Relaxed structures: U2IrC2

One point defect at a time was put into U2IrC2: Ir-on-U antisite; H interstitial. The perfect cell has 25 atoms. In each cell the atoms and the lattice relaxed.

U2IrC2 (I4/mmm), spin-polarized, relaxed in PBEsol:
{"group": "I4/mmm", "cell": {"a": 3.438, "c": 12.288}, "sites": [["C", "4e", 0, 0, 0.1709], ["Ir", "2a", 0, 0, 0], ["U", "4e", 0, 0, 0.355]]}

A neutral Ir-on-U antisite in U2IrC2 (I4/mmm), 25-atom cell, spin-polarized, relaxed in PBEsol:
{"group": "I4", "cell": {"a": 7.562, "c": 12.401}, "sites": [["C", "2a", 0, 0, 0.0235], ["C", "2a", 0, 0, 0.355], ["C", "8c", 0.0956, 0.2779, 0.535], ["C", "8c", 0.101, 0.2983, 0.875], ["Ir", "2a", 0, 0, 0.1885], ["Ir", "2a", 0, 0, 0.5201], ["Ir", "8c", 0.1009, 0.2934, 0.7044], ["U", "2a", 0, 0, 0.8435], ["U", "8c", 0.0977, 0.3003, 0.346], ["U", "8c", 0.1029, 0.3046, 0.0569]]}

A neutral Ir-on-U antisite in U2IrC2 (I4/mmm), 25-atom cell, spin-polarized, relaxed in r2SCAN (doubtful):
{"group": "I4", "cell": {"a": 7.683, "c": 12.573}, "sites": [["C", "2a", 0, 0, 0.0258], ["C", "2a", 0, 0, 0.3542], ["C", "8c", 0.0939, 0.2794, 0.5356], ["C", "8c", 0.0989, 0.2966, 0.8746], ["Ir", "2a", 0, 0, 0.1889], ["Ir", "2a", 0, 0, 0.5177], ["Ir", "8c", 0.1003, 0.2904, 0.7039], ["U", "2a", 0, 0, 0.8462], ["U", "8c", 0.0959, 0.3014, 0.3457], ["U", "8c", 0.1059, 0.3038, 0.057]]}

A neutral H interstitial in U2IrC2 (I4/mmm), 25-atom cell, spin-polarized, relaxed in PBEsol:
{"group": "C2/m", "cell": {"a": 10.893, "b": 12.339, "c": 7.703, "beta": 134.97}, "sites": [["C", "4h", 0, 0.1697, 0.5], ["C", "8j", 0.0997, 0.3292, 0.8985], ["C", "8j", 0.2025, 0.1706, 0.3043], ["H", "2a", 0, 0, 0], ["Ir", "2c", 0, 0, 0.5], ["Ir", "4i", 0.0959, 0.5, 0.8921], ["Ir", "4i", 0.2143, 0, 0.321], ["U", "4h", 0, 0.3523, 0.5], ["U", "8j", 0.1001, 0.1449, 0.9001], ["U", "8j", 0.1995, 0.3542, 0.2972]]}

A neutral H interstitial in U2IrC2 (I4/mmm), 25-atom cell, spin-polarized, relaxed in r2SCAN (doubtful):
{"group": "C2/m", "cell": {"a": 11.014, "b": 12.561, "c": 7.798, "beta": 134.51}, "sites": [["C", "4g", 0, 0.3309, 0], ["C", "8j", 0.1015, 0.1696, 0.3991], ["C", "8j", 0.2008, 0.3305, 0.8009], ["H", "2c", 0, 0, 0.5], ["Ir", "2b", 0, 0.5, 0], ["Ir", "4i", 0.1058, 0, 0.3939], ["Ir", "4i", 0.202, 0.5, 0.7995], ["U", "4g", 0, 0.1473, 0], ["U", "8j", 0.0987, 0.3535, 0.3991], ["U", "8j", 0.2007, 0.1463, 0.8008]]}
